Relaxed structures: Pt2NiCu5

Films of Pt2NiCu5 with (11-20) faces were cut to different thicknesses. Each has the bulk's composition, and bare surfaces. The in-plane lattice was held at the bulk's, and all atoms relaxed.

Pt2NiCu5 (R3m), spin-polarized, relaxed in PBEsol:
{"group": "R3m", "cell": {"a": 2.634, "c": 49.585}, "sites": [["Cu", "3a", 0, 0, 0.1243], ["Cu", "3a", 0, 0, 0.3777], ["Cu", "3a", 0, 0, 0.4975], ["Cu", "3a", 0, 0, 0.6233], ["Cu", "3a", 0, 0, 0.7509], ["Ni", "3a", 0, 0, 0.2509], ["Pt", "3a", 0, 0, 0.0006], ["Pt", "3a", 0, 0, 0.8747]]}

The (11-20) surface of Pt2NiCu5 (R3m), 3.9 Å film, spin-polarized, relaxed in r2SCAN:
24
Lattice="16.6509 -0.0129 0 -0.4191 4.5759 0 0 0 15.6294" pbc="T T F"
Pt 16.407 2.308 6.509
Pt 5.993 2.81 6.513
Cu 14.412 0.601 6.603
Cu 10.278 1.7 6.629
Cu 12.136 3.436 6.631
Cu 1.777 4.008 6.609
Cu 8.007 4.524 6.595
Ni 4.038 1.133 6.685
Pt 16.624 0.019 7.815
Pt 6.218 0.517 7.815
Cu 12.357 1.145 7.815
Cu 1.951 1.736 7.815
Cu 8.206 2.229 7.815
Cu 14.215 2.903 7.815
Ni 3.827 3.448 7.815
Cu 10.055 3.989 7.815
Ni 4.038 1.133 8.944
Cu 14.412 0.601 9.027
Cu 10.278 1.7 9
Cu 12.136 3.436 8.998
Cu 1.777 4.008 9.02
Cu 8.007 4.524 9.034
Pt 16.407 2.308 9.12
Pt 5.993 2.81 9.117

The (11-20) surface of Pt2NiCu5 (R3m), 3.9 Å film, spin-polarized, relaxed in PBEsol:
24
Lattice="16.5982 -0.0066 0 -0.4161 4.5429 0 0 0 15.6294" pbc="T T F"
Pt 16.37 2.304 6.505
Pt 5.956 2.78 6.499
Cu 14.378 0.618 6.605
Cu 10.235 1.687 6.631
Cu 12.105 3.416 6.631
Cu 1.778 3.993 6.609
Cu 7.968 4.47 6.596
Ni 4.027 1.134 6.694
Pt 16.579 0.03 7.815
Pt 6.205 0.502 7.815
Cu 12.317 1.143 7.815
Cu 1.952 1.732 7.815
Cu 8.157 2.207 7.815
Cu 14.185 2.894 7.815
Ni 3.821 3.422 7.815
Cu 10.024 3.96 7.815
Ni 4.027 1.134 8.935
Cu 14.378 0.618 9.025
Cu 10.235 1.687 8.998
Cu 12.105 3.416 8.998
Cu 1.778 3.993 9.02
Cu 7.968 4.47 9.033
Pt 16.37 2.304 9.124
Pt 5.956 2.78 9.13

The (11-20) surface of Pt2NiCu5 (R3m), 5.3 Å film, spin-polarized, relaxed in r2SCAN:
32
Lattice="16.6509 -0.0129 0 -0.4191 4.5759 0 0 0 16.9441" pbc="T T F"
Pt 16.44 2.26 6.445
Pt 5.949 2.859 6.434
Cu 8.398 0.006 6.661
Cu 14.443 0.547 6.665
Ni 4.031 1.148 6.661
Cu 10.272 1.716 6.732
Cu 12.14 3.426 6.732
Cu 1.781 3.992 6.654
Pt 6.181 0.57 7.735
Cu 8.162 2.311 7.746
Cu 14.25 2.823 7.742
Cu 12.377 1.132 7.784
Cu 1.975 1.72 7.762
Ni 3.846 3.423 7.787
Cu 10.037 4.009 7.782
Pt 16.225 4.548 7.762
Cu 8.372 0.023 9.198
Cu 14.459 0.535 9.202
Ni 4.056 1.135 9.157
Cu 10.247 1.721 9.162
Pt 16.434 2.26 9.182
Pt 5.971 2.858 9.209
Cu 12.167 3.42 9.16
Cu 1.766 4.008 9.182
Cu 12.349 1.138 10.212
Cu 10.062 4.004 10.213
Cu 1.991 1.704 10.29
Cu 8.188 2.294 10.283
Cu 14.233 2.835 10.28
Ni 3.822 3.436 10.284
Pt 6.158 0.571 10.511
Pt 16.231 4.548 10.499

The (11-20) surface of Pt2NiCu5 (R3m), 5.3 Å film, spin-polarized, relaxed in PBEsol:
32
Lattice="16.5982 -0.0066 0 -0.4161 4.5429 0 0 0 16.9441" pbc="T T F"
Pt 16.38 2.279 6.46
Pt 5.946 2.81 6.461
Cu 14.398 0.567 6.661
Cu 10.247 1.685 6.725
Cu 12.105 3.4 6.726
Cu 1.767 4.005 6.652
Cu 7.959 4.516 6.662
Ni 4.013 1.149 6.768
Cu 8.147 2.259 7.747
Pt 16.585 0.009 7.767
Pt 6.187 0.53 7.754
Cu 12.339 1.123 7.791
Cu 1.955 1.754 7.778
Cu 14.204 2.826 7.751
Ni 3.813 3.413 7.788
Cu 10.013 3.961 7.791
Cu 14.412 0.554 9.193
Ni 4.021 1.142 9.156
Cu 10.221 1.689 9.153
Pt 16.377 2.28 9.178
Pt 5.979 2.801 9.19
Cu 12.131 3.394 9.153
Cu 1.747 4.026 9.166
Cu 7.938 4.53 9.197
Cu 12.313 1.129 10.218
Ni 3.804 3.42 10.176
Cu 10.039 3.957 10.219
Cu 1.975 1.734 10.292
Cu 8.167 2.244 10.282
Cu 14.19 2.838 10.283
Pt 16.588 0.008 10.484
Pt 6.154 0.538 10.483

The (11-20) surface of Pt2NiCu5 (R3m), 6.6 Å film, spin-polarized, relaxed in r2SCAN:
40
Lattice="16.6509 -0.0129 0 -0.4191 4.5759 0 0 0 18.2589" pbc="T T F"
Pt 16.42 2.275 6.498
Pt 5.954 2.845 6.457
Cu 14.4 0.582 6.649
Cu 1.796 3.978 6.649
Cu 8.008 4.55 6.637
Ni 4.027 1.149 6.662
Cu 10.285 1.706 6.714
Cu 12.119 3.441 6.715
Pt 6.2 0.558 7.703
Pt 16.214 4.562 7.716
Cu 12.355 1.138 7.842
Cu 1.983 1.709 7.795
Cu 8.194 2.284 7.774
Cu 14.21 2.857 7.777
Ni 3.846 3.423 7.811
Cu 10.051 4.006 7.839
Cu 8.414 0.017 9.129
Cu 14.422 0.54 9.129
Ni 4.047 1.112 9.129
Cu 10.249 1.732 9.129
Pt 16.422 2.278 9.129
Pt 5.998 2.847 9.129
Cu 12.159 3.419 9.129
Cu 1.801 4.015 9.129
Cu 12.355 1.138 10.417
Ni 3.846 3.423 10.447
Cu 10.051 4.006 10.42
Cu 1.983 1.709 10.464
Cu 8.194 2.284 10.485
Cu 14.21 2.857 10.482
Pt 16.214 4.562 10.543
Pt 6.2 0.558 10.556
Cu 10.285 1.706 11.545
Cu 12.119 3.441 11.544
Cu 14.4 0.582 11.609
Ni 4.027 1.149 11.597
Cu 1.796 3.978 11.61
Cu 8.008 4.55 11.622
Pt 16.42 2.275 11.761
Pt 5.954 2.845 11.802

The (11-20) surface of Pt2NiCu5 (R3m), 6.6 Å film, spin-polarized, relaxed in PBEsol:
40
Lattice="16.5982 -0.0066 0 -0.4161 4.5429 0 0 0 18.2589" pbc="T T F"
Pt 16.365 2.285 6.507
Pt 5.948 2.804 6.49
Cu 7.985 4.491 6.645
Cu 14.361 0.597 6.651
Cu 10.257 1.68 6.715
Cu 12.086 3.419 6.713
Cu 1.786 3.981 6.655
Ni 4.015 1.145 6.769
Pt 16.581 0.014 7.726
Pt 6.196 0.529 7.723
Cu 12.32 1.133 7.849
Cu 1.965 1.731 7.807
Cu 8.171 2.242 7.781
Cu 14.17 2.857 7.785
Ni 3.815 3.415 7.825
Cu 10.026 3.964 7.847
Cu 14.382 0.554 9.129
Ni 4.013 1.115 9.129
Cu 10.222 1.701 9.129
Pt 16.363 2.288 9.129
Pt 5.979 2.806 9.129
Cu 12.123 3.398 9.129
Cu 1.783 4.01 9.129
Cu 7.972 4.532 9.129
Cu 12.32 1.133 10.41
Ni 3.815 3.415 10.433
Cu 10.026 3.964 10.412
Pt 16.581 0.014 10.533
Pt 6.196 0.529 10.535
Cu 1.965 1.731 10.452
Cu 8.171 2.242 10.478
Cu 14.17 2.857 10.474
Ni 4.015 1.145 11.49
Cu 10.257 1.68 11.544
Cu 12.086 3.419 11.546
Cu 14.361 0.597 11.608
Cu 1.786 3.981 11.604
Cu 7.985 4.491 11.614
Pt 16.365 2.285 11.752
Pt 5.948 2.804 11.769
